Monoclinic Cd3Ga2SiO8 from first principles

The starting structure is that of InGaZnO4 (R3m), with In replaced by equal parts of Cd and Si and Zn replaced by Cd in one ordered arrangement.

Method
LDA: plane-wave DFT (VASP), gave the structure
HSE06@PBE: hybrid DFT (GPAW), at the LDA geometry
SevenNet-0: machine-learned potential, relaxed for itself

Computing times, on virtual CPUs of a shared server
Method | k-points | One run
LDA (VASP) | 8×4×8 | not given
r2SCAN (VASP) | 8×4×8 | not given
HSE06@PBE (GPAW) | 4×3×4 | 22 min on 6 CPUs
SevenNet-0 | n/a | under 1 s on 1 CPU
One run is the wall time to compute the 14-atom cell from scratch, at fixed geometry with those k-points, plus any analysis of its bands, orbitals and charges, which differs between methods.

A machine-learned potential finds that this structure, once disturbed, distorts and gains at least 106 meV per atom.

Structure
data_Cd3Ga2SiO8
_symmetry_space_group_name_H-M 'Cm'
_symmetry_Int_Tables_number 8
_cell_length_a 17.783
_cell_length_b 3.106
_cell_length_c 5.855
_cell_angle_alpha 90
_cell_angle_beta 98.46
_cell_angle_gamma 90
loop_
_atom_site_label
_atom_site_fract_x
_atom_site_fract_y
_atom_site_fract_z
O1 0.453 0 0.0759
O2 0.0592 0 0.2727
O3 0.1813 0 0.0699
O4 0.2815 0 0.4386
O5 0.9635 0 0.7076
O6 0.5652 0 0.9076
O7 0.6576 0 0.5621
O8 0.783 0 0.9166
Si1 0.0106 0 0.9934
Ga1 0.1717 0 0.383
Ga2 0.6756 0 0.8962
Cd1 0.3363 0 0.1371
Cd2 0.8443 0 0.639
Cd3 0.5172 0 0.5003

Stability
At 0 K, SevenNet-0 finds it unstable, with imaginary vibration at the zone centre (down to 289i cm⁻¹).

Properties
Method | Band gap (eV) | Formation energy (eV/atom) | Volume per atom (Å³) | Harmonic-mean electron mass (m_e)
LDA | 0.77 | −1.874 | 11.42 | 0.202
HSE06@PBE | 2.27 | n/a | n/a | n/a
SevenNet-0 | n/a | −1.547 | 12.22 | n/a

In LDA the valence edge is mainly O p.